MgTiPt6 (P4/mmm)

The starting structure is a calculated one from the Alexandria database (agm005753058).

How was it computed?
VASP relaxed the cell in r2SCAN, with PBE PAW potentials (Mg, Ti_sv, Pt), a 520 eV cutoff, Gaussian smearing of 0.1 eV. That geometry also served for the hybrid HSE06 (VASP). A copy was also relaxed with the machine-learned potential PET-OMat-S.

Computing times, on virtual CPUs of a shared Intel Xeon server
Method | k-points | One run
r2SCAN (VASP) | 10×10×5 | not given
r2SCAN (GPAW) | 10×10×5 | 3.6 min on 8 CPUs
LAK (VASP) | 10×10×5 | not given
rMS-RPBEl (VASP) | 10×10×5 | not given
HSE06 (VASP) | 8×8×4 | not given
PET-OMat-S | n/a | under 1 s on 1 CPU
One run is the wall time to compute the 8-atom cell from scratch, at fixed geometry with those k-points, plus any analysis of its bands, orbitals and charges, which differs between methods. HSE06 (VASP) takes its exact exchange from every second k-point along each axis.

HSE06 tends to make a metal's bands too wide and its moments too large, so a GGA is often nearer to measurement. The density of states is a broadened average over interpolated bands, and can be 20% or more from the value at the Fermi level itself.

Where are the atoms?
The crystal is tetragonal (P4/mmm). Its primitive cell in fractional coordinates:
a, b, c = 3.928, 3.928, 7.822 Å; α, β, γ = 90°, 90°, 90°
Mg 0 0 0
Ti 0 0 0.5
Pt 0.5 0.5 0
Pt 0.5 0.5 0.5
Pt 0 0.5 0.2551
Pt 0 0.5 0.7449
Pt 0.5 0 0.2551
Pt 0.5 0 0.7449

What is known of its stability?
At 0 K, PET-OMat-S finds no imaginary vibration in a supercell of 32 atoms.

What does the calculation predict?
Property | r2SCAN | HSE06 | PET-OMat-S
Formation energy (eV/atom) | −0.832 | n/a | −0.777
Volume per atom (Å³) | 15.09 | n/a | 15.36
Bulk modulus (GPa) | n/a | n/a | 206
Density of states at E_F (states/eV per atom) | 0.63 | 0.47 | n/a

It has no band gap in r2SCAN, and the states at the Fermi level are mainly Pt d. It has none in HSE06 either.